Relaxed structures: HfSnPtSe6

In a sheet of HfSnPtSe6, one Sn atom in 4 was replaced by V, Sb or Pb. All runs used one cell of 36 atoms, in which the atoms and the in-plane lattice relaxed.

A sheet of HfSnPtSe6, relaxed in r2SCAN:
36
Lattice="12.9963 0 0 -6.4982 11.2552 0 0 0 16.0862" pbc="T T F"
Se -1.008 1.764 6.529
Se 5.49 1.764 6.529
Se 2.226 3.873 6.529
Se 8.724 3.873 6.529
Se -1.218 5.619 6.529
Se 5.28 5.619 6.529
Se -4.257 7.391 6.529
Se 2.241 7.391 6.529
Se -1.023 9.5 6.529
Se 5.475 9.5 6.529
Se -4.467 11.246 6.529
Se 2.031 11.246 6.529
Pt 0 0 8.043
Pt 6.498 0 8.043
Sn 3.249 1.876 8.043
Sn 9.747 1.876 8.043
Hf 0 3.752 8.043
Hf 6.498 3.752 8.043
Pt -3.249 5.628 8.043
Pt 3.249 5.628 8.043
Sn 0 7.503 8.043
Sn 6.498 7.503 8.043
Hf -3.249 9.379 8.043
Hf 3.249 9.379 8.043
Se 1.008 1.764 9.557
Se 7.506 1.764 9.557
Se -2.226 3.873 9.557
Se 4.272 3.873 9.557
Se 1.218 5.619 9.557
Se 7.716 5.619 9.557
Se -2.241 7.391 9.557
Se 4.257 7.391 9.557
Se -5.475 9.5 9.557
Se 1.023 9.5 9.557
Se -2.031 11.246 9.557
Se 4.467 11.246 9.557

A sheet of HfSnPtSe6, relaxed in PBEsol:
36
Lattice="12.8474 0 0 -6.4237 11.1262 0 0 0 16.0862" pbc="T T F"
Se -0.988 1.741 6.515
Se 5.436 1.741 6.515
Se 2.198 3.837 6.515
Se 8.622 3.837 6.515
Se -1.21 5.548 6.515
Se 5.213 5.548 6.515
Se -4.2 7.304 6.515
Se 2.224 7.304 6.515
Se -1.014 9.4 6.515
Se 5.41 9.4 6.515
Se -4.422 11.111 6.515
Se 2.002 11.111 6.515
Pt 0 0 8.043
Pt 6.424 0 8.043
Sn 3.212 1.854 8.043
Sn 9.636 1.854 8.043
Hf 0 3.709 8.043
Hf 6.424 3.709 8.043
Pt -3.212 5.563 8.043
Pt 3.212 5.563 8.043
Sn 0 7.417 8.043
Sn 6.424 7.417 8.043
Hf -3.212 9.272 8.043
Hf 3.212 9.272 8.043
Se 0.988 1.741 9.571
Se 7.412 1.741 9.571
Se -2.198 3.837 9.571
Se 4.226 3.837 9.571
Se 1.21 5.548 9.571
Se 7.634 5.548 9.571
Se -2.224 7.304 9.571
Se 4.2 7.304 9.571
Se -5.41 9.4 9.571
Se 1.014 9.4 9.571
Se -2.002 11.111 9.571
Se 4.422 11.111 9.571

A sheet of HfSnPtSe6, relaxed in r2SCAN+rVV10:
36
Lattice="12.918 0 0 -6.459 11.1873 0 0 0 16.0862" pbc="T T F"
Se -1.004 1.754 6.522
Se 5.455 1.754 6.522
Se 2.213 3.848 6.522
Se 8.672 3.848 6.522
Se -1.209 5.586 6.522
Se 5.25 5.586 6.522
Se -4.233 7.347 6.522
Se 2.226 7.347 6.522
Se -1.017 9.441 6.522
Se 5.442 9.441 6.522
Se -4.438 11.18 6.522
Se 2.021 11.18 6.522
Pt 0 0 8.043
Pt 6.459 0 8.043
Sn 3.229 1.865 8.043
Sn 9.689 1.865 8.043
Hf 0 3.729 8.043
Hf 6.459 3.729 8.043
Pt -3.23 5.594 8.043
Pt 3.23 5.594 8.043
Sn 0 7.458 8.043
Sn 6.459 7.458 8.043
Hf -3.229 9.323 8.043
Hf 3.23 9.323 8.043
Se 1.004 1.754 9.565
Se 7.463 1.754 9.565
Se -2.213 3.848 9.565
Se 4.246 3.848 9.565
Se 1.209 5.586 9.565
Se 7.668 5.586 9.565
Se -2.226 7.347 9.565
Se 4.233 7.347 9.565
Se -5.442 9.441 9.565
Se 1.017 9.441 9.565
Se -2.021 11.18 9.565
Se 4.438 11.18 9.565

A sheet of HfSnPtSe6, relaxed in HISS:
36
Lattice="12.9266 0 0 -6.4633 11.1948 0 0 0 16.0862" pbc="T T F"
Se 2.016 0.006 6.551
Se 8.479 0.006 6.551
Se 5.45 1.743 6.551
Se 11.914 1.743 6.551
Se 2.229 3.849 6.551
Se 8.692 3.849 6.551
Se -1.216 5.603 6.551
Se 5.248 5.603 6.551
Se 2.219 7.34 6.551
Se 8.682 7.34 6.551
Se -1.003 9.446 6.551
Se 5.46 9.446 6.551
Pt 0 0 8.043
Pt 6.463 0 8.043
Sn 3.232 1.866 8.043
Sn 9.695 1.866 8.043
Hf 0 3.732 8.043
Hf 6.463 3.732 8.043
Pt -3.232 5.597 8.043
Pt 3.232 5.597 8.043
Sn 0 7.463 8.043
Sn 6.463 7.463 8.043
Hf -3.232 9.329 8.043
Hf 3.232 9.329 8.043
Se 4.447 0.006 9.536
Se 10.911 0.006 9.536
Se 1.013 1.743 9.536
Se 7.476 1.743 9.536
Se 4.235 3.849 9.536
Se 10.698 3.849 9.536
Se 1.216 5.603 9.536
Se 7.679 5.603 9.536
Se -2.219 7.34 9.536
Se 4.245 7.34 9.536
Se 1.003 9.446 9.536
Se 7.466 9.446 9.536

V substituting for Sn in a sheet of HfSnPtSe6, 1 in 4, spin-polarized, relaxed in r2SCAN:
36
Lattice="12.8633 0 0 -6.4317 11.14 0 0 0 16.0862" pbc="T T F"
Se 2.103 0.15 6.53
Se 5.251 1.746 6.53
Se -0.996 1.756 6.505
Se 2.294 3.674 6.53
Se 5.235 5.554 6.505
Se 2.25 7.275 6.533
Se -1.023 9.399 6.505
Se 5.438 9.451 6.533
Se 1.96 11.124 6.533
Se 8.592 3.819 6.552
Se -1.172 5.531 6.552
Se -4.204 7.36 6.552
Pt 0.06 0.034 8.043
Pt 6.372 0.034 8.043
V 3.216 1.857 8.043
Sn 9.647 1.863 8.043
Hf 0.135 3.635 8.043
Hf 6.297 3.635 8.043
Pt 3.216 5.501 8.043
Pt -3.216 5.57 8.043
Sn -0.006 7.423 8.043
Sn 6.437 7.423 8.043
Hf 3.216 9.283 8.043
Hf -3.216 9.439 8.043
Se -2.16 3.819 9.535
Se 7.604 5.531 9.535
Se -2.228 7.36 9.535
Se 4.329 0.15 9.557
Se 1.181 1.746 9.557
Se 7.427 1.756 9.582
Se 4.138 3.674 9.557
Se 1.197 5.554 9.582
Se 4.182 7.275 9.554
Se -5.409 9.399 9.582
Se 0.993 9.451 9.554
Se 4.472 11.124 9.554

V substituting for Sn in a sheet of HfSnPtSe6, 1 in 4, spin-polarized, relaxed in PBEsol:
36
Lattice="12.6645 0 0 -6.3322 10.9678 0 0 0 16.0862" pbc="T T F"
Se 2.121 0.174 6.472
Se -0.965 1.737 6.479
Se 5.121 1.75 6.472
Se 2.256 3.56 6.472
Se 5.153 5.451 6.479
Se 2.281 7.122 6.53
Se -1.022 9.263 6.479
Se 5.357 9.382 6.53
Se 1.861 10.916 6.53
Se 8.441 3.754 6.558
Se -1.139 5.433 6.558
Se -4.136 7.265 6.558
Pt 0.134 0.077 8.043
Pt 6.198 0.077 8.043
V 3.166 1.828 8.043
Sn 9.498 1.81 8.043
Hf 0.187 3.548 8.043
Hf 6.145 3.548 8.043
Pt 3.166 5.329 8.043
Pt -3.166 5.484 8.043
Sn 0.015 7.321 8.043
Sn 6.317 7.321 8.043
Hf 3.166 9.14 8.043
Hf -3.166 9.356 8.043
Se -2.108 3.754 9.528
Se 7.471 5.433 9.528
Se -2.197 7.265 9.528
Se 4.211 0.174 9.615
Se 1.211 1.75 9.615
Se 7.298 1.737 9.607
Se 4.076 3.56 9.615
Se 1.179 5.451 9.607
Se 4.052 7.122 9.557
Se -5.31 9.263 9.607
Se 0.975 9.382 9.557
Se 4.471 10.916 9.557

V substituting for Sn in a sheet of HfSnPtSe6, 1 in 4, spin-polarized, relaxed in HSE06 (doubtful):
36
Lattice="12.7924 0 0 -6.3962 11.0785 0 0 0 16.0862" pbc="T T F"
Se 2.07 0.112 6.497
Se -0.99 1.734 6.501
Se 5.265 1.737 6.497
Se 2.26 3.691 6.497
Se 5.194 5.529 6.501
Se 2.231 7.231 6.528
Se -1.007 9.355 6.501
Se 5.415 9.395 6.528
Se 1.949 11.07 6.528
Se 8.549 3.808 6.553
Se -1.176 5.5 6.553
Se -4.175 7.31 6.553
Pt 0.06 0.035 8.043
Pt 6.336 0.035 8.043
V 3.198 1.846 8.043
Sn 9.594 1.863 8.043
Hf 0.158 3.602 8.043
Hf 6.238 3.602 8.043
Pt -3.198 5.539 8.043
Pt 3.198 5.47 8.043
Sn -0.014 7.377 8.043
Sn 6.411 7.377 8.043
Hf 3.198 9.232 8.043
Hf -3.198 9.414 8.043
Se -2.153 3.808 9.533
Se 7.572 5.5 9.533
Se -2.221 7.31 9.533
Se 4.327 0.112 9.589
Se 1.132 1.737 9.589
Se 7.386 1.734 9.585
Se 4.136 3.691 9.589
Se 1.202 5.529 9.585
Se 4.165 7.231 9.558
Se -5.389 9.355 9.585
Se 0.981 9.395 9.558
Se 4.448 11.07 9.558

Sb substituting for Sn in a sheet of HfSnPtSe6, 1 in 4, spin-polarized, relaxed in r2SCAN:
36
Lattice="13.0309 0 0 -6.5154 11.2851 0 0 0 16.0862" pbc="T T F"
Se -1.01 1.766 6.535
Se 5.55 1.787 6.536
Se 2.193 3.913 6.536
Se 8.763 3.886 6.522
Se -1.231 5.646 6.522
Se 5.292 5.634 6.535
Se 2.245 7.414 6.533
Se 8.757 7.396 6.522
Se -1.024 9.527 6.535
Se 5.488 9.522 6.533
Se -4.485 11.227 6.536
Se 2.04 11.276 6.533
Sb 3.258 1.881 8.043
Sn 9.773 1.882 8.043
Hf -0.037 3.783 8.043
Hf 6.552 3.783 8.043
Pt -3.258 5.643 8.043
Pt 3.258 5.652 8.043
Sn -0.001 7.523 8.043
Sn 6.516 7.523 8.043
Hf -3.258 9.362 8.043
Hf 3.258 9.404 8.043
Pt 0.008 11.28 8.043
Pt 6.507 11.28 8.043
Se 0.965 1.787 9.55
Se 7.526 1.766 9.552
Se 4.323 3.913 9.55
Se 10.783 3.886 9.564
Se 1.223 5.634 9.552
Se 7.747 5.646 9.564
Se -2.241 7.396 9.564
Se 4.27 7.414 9.554
Se -5.491 9.527 9.552
Se 1.028 9.522 9.554
Se -2.03 11.227 9.55
Se 4.475 11.276 9.554

Sb substituting for Sn in a sheet of HfSnPtSe6, 1 in 4, spin-polarized, relaxed in PBEsol:
36
Lattice="12.8773 0 0 -6.4386 11.152 0 0 0 16.0862" pbc="T T F"
Se -0.987 1.743 6.525
Se 5.505 1.773 6.544
Se 2.151 3.881 6.544
Se 8.672 3.851 6.49
Se -1.233 5.585 6.49
Se 5.222 5.559 6.525
Se 2.218 7.33 6.514
Se 8.657 7.292 6.49
Se -1.016 9.426 6.525
Se 5.42 9.408 6.514
Se -4.436 11.074 6.544
Se 2.02 11.142 6.514
Sb 3.219 1.859 8.043
Sn 9.658 1.855 8.043
Hf -0.078 3.762 8.043
Hf 6.516 3.762 8.043
Pt -3.219 5.576 8.043
Pt 3.219 5.596 8.043
Sn 0.003 7.436 8.043
Sn 6.436 7.436 8.043
Hf -3.219 9.204 8.043
Hf 3.219 9.293 8.043
Pt 0.017 11.142 8.043
Pt 6.422 11.142 8.043
Se 0.934 1.773 9.543
Se 4.288 3.881 9.543
Se -2.003 11.074 9.543
Se 7.425 1.743 9.562
Se 10.644 3.851 9.596
Se 1.216 5.559 9.562
Se 7.671 5.585 9.596
Se -2.218 7.292 9.596
Se 4.221 7.33 9.573
Se -5.422 9.426 9.562
Se 1.018 9.408 9.573
Se 4.419 11.142 9.573

Sb substituting for Sn in a sheet of HfSnPtSe6, 1 in 4, spin-polarized, relaxed in HSE06:
36
Lattice="12.9916 0 0 -6.4958 11.251 0 0 0 16.0862" pbc="T T F"
Se -1.011 1.75 6.54
Se 5.53 1.772 6.539
Se 2.196 3.903 6.539
Se 8.745 3.877 6.53
Se -1.234 5.635 6.53
Se 5.269 5.626 6.54
Se 2.236 7.38 6.539
Se 8.729 7.365 6.53
Se -1.011 9.5 6.54
Se 5.482 9.497 6.539
Se -4.478 11.201 6.539
Se 2.026 11.25 6.539
Sb 3.248 1.875 8.043
Sn 9.744 1.877 8.043
Hf -0.03 3.768 8.043
Hf 6.526 3.768 8.043
Pt -3.248 5.626 8.043
Pt 3.248 5.633 8.043
Sn -0.002 7.5 8.043
Sn 6.498 7.5 8.043
Hf -3.248 9.341 8.043
Hf 3.248 9.376 8.043
Pt 0.007 11.247 8.043
Pt 6.489 11.247 8.043
Se 0.966 1.772 9.547
Se 7.507 1.75 9.547
Se 4.3 3.903 9.547
Se 1.227 5.626 9.547
Se 4.26 7.38 9.548
Se -5.485 9.5 9.547
Se 1.014 9.497 9.548
Se -2.018 11.201 9.547
Se 4.47 11.25 9.548
Se 10.743 3.877 9.557
Se 7.73 5.635 9.557
Se -2.233 7.365 9.557

Sb substituting for Sn in a sheet of HfSnPtSe6, 1 in 4, spin-polarized, relaxed in HISS:
36
Lattice="12.9582 0 0 -6.4791 11.2221 0 0 0 16.0862" pbc="T T F"
Se 8.725 3.86 6.548
Se -1.227 5.626 6.548
Se 8.699 7.347 6.548
Se 8.501 0.006 6.555
Se 11.942 1.744 6.554
Se 5.509 1.766 6.55
Se 2.195 3.888 6.55
Se 5.259 5.619 6.554
Se 2.224 7.359 6.555
Se -1.002 9.469 6.554
Se 5.473 9.468 6.555
Se -4.464 11.179 6.55
Sb 3.24 1.87 8.043
Sn 9.719 1.874 8.043
Hf -0.024 3.754 8.043
Hf 6.503 3.754 8.043
Pt -3.24 5.611 8.043
Pt 3.24 5.618 8.043
Sn -0.003 7.48 8.043
Sn 6.482 7.48 8.043
Hf -3.24 9.325 8.043
Hf 3.24 9.352 8.043
Pt 0.006 11.219 8.043
Pt 6.473 11.219 8.043
Se 10.936 0.006 9.532
Se 7.496 1.744 9.532
Se 0.97 1.766 9.536
Se 4.284 3.888 9.536
Se 10.712 3.86 9.539
Se 1.221 5.619 9.532
Se 7.706 5.626 9.539
Se -2.22 7.347 9.539
Se 4.255 7.359 9.532
Se 1.006 9.468 9.532
Se 7.481 9.469 9.532
Se -2.015 11.179 9.536

Pb substituting for Sn in a sheet of HfSnPtSe6, 1 in 4, relaxed in r2SCAN:
36
Lattice="13.0464 0 0 -6.5232 11.2985 0 0 0 16.0862" pbc="T T F"
Se -1.009 1.768 6.537
Se 5.619 1.766 6.522
Se 8.771 3.896 6.522
Se 2.184 3.983 6.522
Se -1.237 5.648 6.522
Se 5.297 5.639 6.537
Se -4.273 7.403 6.522
Se 2.23 7.444 6.526
Se -1.027 9.541 6.537
Se 5.485 9.508 6.526
Se -4.541 11.198 6.522
Se 2.07 11.294 6.526
Pb 3.262 1.883 8.043
Sn 9.785 1.888 8.043
Hf -0.038 3.788 8.043
Hf 6.561 3.788 8.043
Pt -3.262 5.649 8.043
Pt 3.262 5.683 8.043
Sn -0.004 7.53 8.043
Sn 6.527 7.53 8.043
Hf -3.262 9.372 8.043
Hf 3.262 9.415 8.043
Pt 0.029 11.282 8.043
Pt 6.494 11.282 8.043
Se 7.532 1.768 9.55
Se 1.226 5.639 9.55
Se -5.496 9.541 9.55
Se 0.904 1.766 9.565
Se -2.248 3.896 9.565
Se 4.339 3.983 9.565
Se 7.76 5.648 9.565
Se -2.25 7.403 9.565
Se 4.293 7.444 9.56
Se 1.038 9.508 9.56
Se -1.982 11.198 9.565
Se 4.454 11.294 9.56

Pb substituting for Sn in a sheet of HfSnPtSe6, 1 in 4, relaxed in PBEsol:
36
Lattice="12.8869 0 0 -6.4435 11.1604 0 0 0 16.0862" pbc="T T F"
Se 8.515 0 6.499
Se -0.978 1.747 6.533
Se 8.695 3.863 6.464
Se -1.25 5.599 6.464
Se 5.224 5.554 6.533
Se 8.663 7.279 6.464
Se 2.186 7.374 6.499
Se -1.024 9.44 6.533
Se 5.408 9.366 6.499
Se 5.597 1.758 6.552
Se 2.123 3.968 6.552
Se -4.498 11.014 6.552
Pb 3.222 1.86 8.043
Sn 9.665 1.862 8.043
Hf -0.133 3.797 8.043
Hf 6.577 3.797 8.043
Pt -3.222 5.58 8.043
Pt 3.222 5.648 8.043
Sn -0.002 7.439 8.043
Sn 6.445 7.439 8.043
Hf -3.222 9.146 8.043
Hf 3.222 9.3 8.043
Pt 0.059 11.126 8.043
Pt 6.385 11.126 8.043
Se 0.846 1.758 9.534
Se 4.321 3.968 9.534
Se -1.946 11.014 9.534
Se 10.816 0 9.587
Se 7.422 1.747 9.554
Se 10.635 3.863 9.623
Se 1.22 5.554 9.554
Se 7.693 5.599 9.623
Se -2.22 7.279 9.623
Se 4.258 7.374 9.587
Se -5.42 9.44 9.554
Se 1.035 9.366 9.587

Pb substituting for Sn in a sheet of HfSnPtSe6, 1 in 4, relaxed in r2SCAN+rVV10:
36
Lattice="12.9667 0 0 -6.4833 11.2295 0 0 0 16.0862" pbc="T T F"
Se -1.004 1.758 6.529
Se 5.583 1.757 6.515
Se 8.719 3.871 6.513
Se 2.17 3.957 6.515
Se -1.228 5.615 6.513
Se 5.266 5.605 6.529
Se -4.249 7.358 6.513
Se 2.214 7.4 6.518
Se 5.451 9.447 6.518
Se -1.02 9.481 6.529
Se -4.512 11.131 6.515
Se 2.06 11.227 6.518
Pb 3.242 1.872 8.043
Sn 9.725 1.877 8.043
Hf -0.04 3.766 8.043
Hf 6.524 3.766 8.043
Pt -3.242 5.615 8.043
Pt 3.242 5.649 8.043
Sn -0.005 7.484 8.043
Sn 6.488 7.484 8.043
Hf -3.242 9.311 8.043
Hf 3.242 9.358 8.043
Pt 0.03 11.212 8.043
Pt 6.453 11.212 8.043
Se 0.9 1.757 9.571
Se 7.487 1.758 9.557
Se -2.236 3.871 9.574
Se 4.313 3.957 9.571
Se 1.218 5.605 9.557
Se 7.712 5.615 9.574
Se -2.235 7.358 9.574
Se 4.269 7.4 9.568
Se 1.032 9.447 9.568
Se -5.463 9.481 9.557
Se -1.972 11.131 9.571
Se 4.424 11.227 9.568

Pb substituting for Sn in a sheet of HfSnPtSe6, 1 in 4, relaxed in HSE06:
36
Lattice="13.0052 0 0 -6.5026 11.2629 0 0 0 16.0862" pbc="T T F"
Se 8.557 0.004 6.532
Se 5.59 1.75 6.528
Se -1.009 1.753 6.542
Se 8.752 3.886 6.528
Se 2.192 3.966 6.528
Se -1.239 5.637 6.528
Se 5.274 5.629 6.542
Se 2.221 7.409 6.532
Se 8.743 7.372 6.528
Se -1.013 9.513 6.542
Se 5.479 9.482 6.532
Se -4.531 11.178 6.528
Pb 3.251 1.877 8.043
Sn 9.754 1.882 8.043
Hf -0.034 3.774 8.043
Hf 6.537 3.774 8.043
Pt -3.251 5.631 8.043
Pt 3.251 5.665 8.043
Sn -0.004 7.506 8.043
Sn 6.507 7.506 8.043
Hf -3.251 9.346 8.043
Hf 3.251 9.386 8.043
Pt 0.029 11.246 8.043
Pt 6.474 11.246 8.043
Se 7.512 1.753 9.545
Se 1.229 5.629 9.545
Se -5.489 9.513 9.545
Se 10.951 0.004 9.555
Se 0.912 1.75 9.559
Se 10.756 3.886 9.558
Se 4.31 3.966 9.559
Se 7.741 5.637 9.558
Se -2.241 7.372 9.558
Se 4.281 7.409 9.555
Se 1.024 9.482 9.555
Se -1.971 11.178 9.559

Pb substituting for Sn in a sheet of HfSnPtSe6, 1 in 4, relaxed in HISS:
36
Lattice="12.9706 0 0 -6.4853 11.2329 0 0 0 16.0862" pbc="T T F"
Se 8.531 0.009 6.549
Se 5.558 1.742 6.537
Se 2.197 3.942 6.537
Se 8.729 3.868 6.549
Se -1.229 5.626 6.549
Se 2.212 7.384 6.549
Se 8.713 7.355 6.549
Se 5.47 9.456 6.549
Se -4.513 11.165 6.537
Se 11.955 1.747 6.556
Se 5.263 5.623 6.556
Se -1.005 9.48 6.556
Pb 3.243 1.872 8.043
Sn 9.728 1.878 8.043
Hf -0.021 3.756 8.043
Hf 6.506 3.756 8.043
Pt -3.243 5.616 8.043
Pt 3.243 5.645 8.043
Sn -0.005 7.486 8.043
Sn 6.49 7.486 8.043
Hf -3.243 9.337 8.043
Hf 3.243 9.361 8.043
Pt 0.025 11.218 8.043
Pt 6.46 11.218 8.043
Se 10.924 0.009 9.538
Se 0.927 1.742 9.549
Se 7.501 1.747 9.531
Se 4.288 3.942 9.549
Se 10.727 3.868 9.538
Se 1.222 5.623 9.531
Se 7.715 5.626 9.538
Se -2.228 7.355 9.538
Se 4.274 7.384 9.538
Se 1.015 9.456 9.538
Se 7.49 9.48 9.531
Se -1.972 11.165 9.549
